Relaxed structures: InAlSeTe

Biaxial strain was applied to InAlSeTe in the (0001) plane. Positive strain is tensile. The atoms and the rest of the lattice relaxed, so that the only stress is the imposed one.

InAlSeTe (P3m1), -0.8% biaxial strain in the (0001) plane, relaxed in rev-vdW-DF2 (VASP):
{"group": "P3m1", "cell": {"a": 4.023, "c": 17.2}, "sites": [["Al", "1b", "1/3", "2/3", 0.1707], ["Al", "1c", "2/3", "1/3", 0.8365], ["In", "1b", "1/3", "2/3", 0.3262], ["In", "1c", "2/3", "1/3", 0.6818], ["Se", "1b", "1/3", "2/3", 0.8978], ["Se", "1c", "2/3", "1/3", 0.4028], ["Te", "1b", "1/3", "2/3", 0.5905], ["Te", "1c", "2/3", "1/3", 0.0938]]}

InAlSeTe (P3m1), +0.8% biaxial strain in the (0001) plane, relaxed in rev-vdW-DF2 (VASP):
{"group": "P3m1", "cell": {"a": 4.088, "c": 17.036}, "sites": [["Al", "1b", "1/3", "2/3", 0.1699], ["Al", "1c", "2/3", "1/3", 0.8374], ["In", "1b", "1/3", "2/3", 0.3271], ["In", "1c", "2/3", "1/3", 0.681], ["Se", "1b", "1/3", "2/3", 0.8972], ["Se", "1c", "2/3", "1/3", 0.4023], ["Te", "1b", "1/3", "2/3", 0.5909], ["Te", "1c", "2/3", "1/3", 0.0942]]}

InAlSeTe (P3m1), +1.6% biaxial strain in the (0001) plane, relaxed in rev-vdW-DF2 (VASP):
{"group": "P3m1", "cell": {"a": 4.121, "c": 16.949}, "sites": [["Al", "1b", "1/3", "2/3", 0.1695], ["Al", "1c", "2/3", "1/3", 0.8379], ["In", "1b", "1/3", "2/3", 0.3276], ["In", "1c", "2/3", "1/3", 0.6806], ["Se", "1b", "1/3", "2/3", 0.8969], ["Se", "1c", "2/3", "1/3", 0.4021], ["Te", "1b", "1/3", "2/3", 0.5912], ["Te", "1c", "2/3", "1/3", 0.0943]]}

InAlSeTe (P3m1), +1.6% biaxial strain in the (0001) plane, other dimensions held, relaxed in rev-vdW-DF2 (VASP):
{"group": "P3m1", "cell": {"a": 4.121, "c": 17.118}, "sites": [["Al", "1b", "1/3", "2/3", 0.1702], ["Al", "1c", "2/3", "1/3", 0.8371], ["In", "1b", "1/3", "2/3", 0.327], ["In", "1c", "2/3", "1/3", 0.6811], ["Se", "1b", "1/3", "2/3", 0.8958], ["Se", "1c", "2/3", "1/3", 0.4009], ["Te", "1b", "1/3", "2/3", 0.5924], ["Te", "1c", "2/3", "1/3", 0.0955]]}
